Relaxed structures: Ti2TaSi6

Films of Ti2TaSi6 with (001) faces were cut to different thicknesses. Each has the bulk's composition, and bare surfaces. Indices refer to the conventional cell of the ordered crystal (C222). On the hexagonal axes of the simpler crystal in which Ti and Ta aren't told apart, (001) is of the type {0001}. The in-plane lattice was held at the bulk's, and all atoms relaxed.

Ti2TaSi6 (C222), relaxed in r2SCAN+SOC:
{"group": "C222", "cell": {"a": 4.737, "b": 8.174, "c": 6.56}, "sites": [["Si", "4g", 0, 0.3367, 0], ["Si", "8l", 0.2368, 0.4191, 0.3361], ["Ta", "2a", 0, 0, 0], ["Ti", "4k", 0.25, 0.25, 0.668]]}

The (001) surface of Ti2TaSi6 (C222), 6.5 Å film, relaxed in r2SCAN:
9
Lattice="4.7243 0.0001 0 -2.3484 4.0993 0 0 0 17.4031" pbc="T T F"
Si 1.21 0.645 6.483
Ti -1.174 2.05 6.53
Si 1.166 3.455 6.483
Ta 0 0 8.702
Si 2.322 1.392 8.702
Si 0.054 2.707 8.702
Ti 2.362 0 10.873
Si -0.042 1.371 10.92
Si 2.418 2.729 10.92

The (001) surface of Ti2TaSi6 (C222), 6.5 Å film, relaxed in PBEsol:
9
Lattice="4.7055 -0.0001 0 -2.3392 4.0829 0 0 0 17.4031" pbc="T T F"
Si 1.202 0.662 6.491
Ti -1.17 2.041 6.533
Si 1.164 3.42 6.491
Ta 0 0 8.702
Si 2.324 1.38 8.702
Si 0.043 2.702 8.702
Ti 2.353 0 10.87
Si -0.023 1.372 10.912
Si 2.389 2.711 10.912

The (001) surface of Ti2TaSi6 (C222), 6.5 Å film, relaxed in r2SCAN+SOC:
9
Lattice="4.7238 -0.0002 0 -2.3484 4.0987 0 0 0 17.4031" pbc="T T F"
Si 1.21 0.647 6.485
Ti -1.174 2.049 6.531
Si 1.166 3.451 6.485
Ta 0 0 8.702
Si 2.323 1.391 8.702
Si 0.052 2.707 8.702
Ti 2.362 0 10.872
Si -0.04 1.371 10.919
Si 2.415 2.727 10.919

The (001) surface of Ti2TaSi6 (C222), 13.1 Å film, relaxed in r2SCAN:
18
Lattice="4.7243 0.0001 0 -2.3484 4.0993 0 0 0 23.9493" pbc="T T F"
Si 1.202 0.653 6.498
Ti -1.174 2.05 6.489
Si 1.173 3.447 6.498
Ta 0 0 8.713
Si 2.346 1.401 8.683
Si 0.03 2.699 8.683
Ti 2.362 0 10.857
Si 0.05 1.415 10.91
Si 2.325 2.685 10.91
Si 1.202 0.747 13.039
Si 1.174 3.352 13.039
Ti -1.174 2.05 13.093
Ta 0 0 15.236
Si 2.327 1.368 15.267
Si 0.049 2.732 15.267
Ti 2.362 0 17.46
Si -0.032 1.368 17.452
Si 2.407 2.732 17.452

The (001) surface of Ti2TaSi6 (C222), 13.1 Å film, relaxed in PBEsol:
18
Lattice="4.7055 -0.0001 0 -2.3392 4.0829 0 0 0 23.9493" pbc="T T F"
Si 1.197 0.659 6.509
Ti -1.17 2.041 6.5
Si 1.169 3.424 6.509
Ta 0 0 8.719
Si 2.343 1.391 8.691
Si 0.024 2.691 8.691
Ti 2.353 0 10.859
Si 0.041 1.404 10.913
Si 2.325 2.679 10.913
Si 1.198 0.734 13.036
Si 1.168 3.349 13.036
Ti -1.17 2.041 13.09
Ta 0 0 15.231
Si 2.323 1.358 15.259
Si 0.043 2.724 15.259
Ti 2.353 0 17.449
Si -0.023 1.366 17.44
Si 2.39 2.716 17.44

The (001) surface of Ti2TaSi6 (C222), 13.1 Å film, relaxed in r2SCAN+SOC:
18
Lattice="4.7238 -0.0002 0 -2.3484 4.0987 0 0 0 23.9493" pbc="T T F"
Si 1.202 0.652 6.499
Ti -1.174 2.049 6.489
Si 1.173 3.447 6.499
Ta 0 0 8.714
Si 2.345 1.4 8.683
Si 0.03 2.699 8.683
Ti 2.362 0 10.857
Si 0.05 1.414 10.91
Si 2.325 2.684 10.91
Si 1.202 0.747 13.039
Si 1.173 3.352 13.039
Ti -1.174 2.049 13.093
Ta 0 0 15.235
Si 2.326 1.368 15.267
Si 0.049 2.731 15.267
Ti 2.362 0 17.46
Si -0.032 1.367 17.451
Si 2.407 2.731 17.451

The (001) surface of Ti2TaSi6 (C222), 19.6 Å film, relaxed in r2SCAN:
27
Lattice="4.7243 0.0001 0 -2.3484 4.0993 0 0 0 30.4955" pbc="T T F"
Si 1.199 0.654 6.494
Ti -1.174 2.05 6.481
Si 1.177 3.445 6.494
Ta 0 0 8.709
Si 2.347 1.4 8.678
Si 0.029 2.699 8.678
Ti 2.362 0 10.85
Si 0.056 1.414 10.909
Si 2.32 2.685 10.909
Si 1.2 0.743 13.046
Si 1.176 3.356 13.046
Ti -1.174 2.05 13.071
Ta 0 0 15.248
Si 2.342 1.381 15.248
Si 0.034 2.718 15.248
Ti 2.362 0 17.425
Si 0.048 1.41 17.45
Si 2.327 2.689 17.45
Si 1.199 0.751 19.587
Ti -1.174 2.05 19.645
Si 1.177 3.348 19.587
Ta 0 0 21.786
Si 2.328 1.367 21.818
Si 0.048 2.733 21.818
Ti 2.362 0 24.015
Si -0.028 1.366 24.002
Si 2.404 2.734 24.002

The (001) surface of Ti2TaSi6 (C222), 19.6 Å film, relaxed in PBEsol:
27
Lattice="4.7055 -0.0001 0 -2.3392 4.0829 0 0 0 30.4955" pbc="T T F"
Si 1.195 0.661 6.512
Ti -1.17 2.041 6.499
Si 1.171 3.422 6.512
Ta 0 0 8.721
Si 2.344 1.391 8.693
Si 0.022 2.691 8.693
Ti 2.353 0 10.86
Si 0.046 1.403 10.919
Si 2.32 2.68 10.919
Si 1.196 0.73 13.049
Si 1.171 3.352 13.049
Ti -1.17 2.041 13.075
Ta 0 0 15.248
Si 2.336 1.373 15.248
Si 0.03 2.71 15.248
Ti 2.353 0 17.42
Si 0.039 1.401 17.447
Si 2.327 2.682 17.447
Si 1.195 0.738 19.577
Ti -1.17 2.041 19.636
Si 1.172 3.345 19.577
Ta 0 0 21.774
Si 2.324 1.357 21.803
Si 0.042 2.726 21.803
Ti 2.353 0 23.997
Si -0.021 1.366 23.983
Si 2.387 2.717 23.983

The (001) surface of Ti2TaSi6 (C222), 19.6 Å film, relaxed in r2SCAN+SOC:
27
Lattice="4.7238 -0.0002 0 -2.3484 4.0987 0 0 0 30.4955" pbc="T T F"
Si 1.199 0.654 6.495
Ti -1.174 2.049 6.482
Si 1.176 3.445 6.495
Ta 0 0 8.71
Si 2.346 1.4 8.678
Si 0.029 2.699 8.678
Ti 2.362 0 10.85
Si 0.055 1.414 10.909
Si 2.32 2.685 10.909
Si 1.2 0.743 13.046
Si 1.176 3.356 13.046
Ti -1.174 2.049 13.071
Ta 0 0 15.248
Si 2.341 1.381 15.248
Si 0.034 2.718 15.248
Ti 2.362 0 17.424
Si 0.048 1.41 17.449
Si 2.327 2.688 17.449
Si 1.199 0.751 19.587
Ti -1.174 2.049 19.645
Si 1.176 3.348 19.587
Ta 0 0 21.786
Si 2.327 1.367 21.817
Si 0.048 2.732 21.817
Ti 2.362 0 24.014
Si -0.029 1.366 24.001
Si 2.404 2.733 24.001
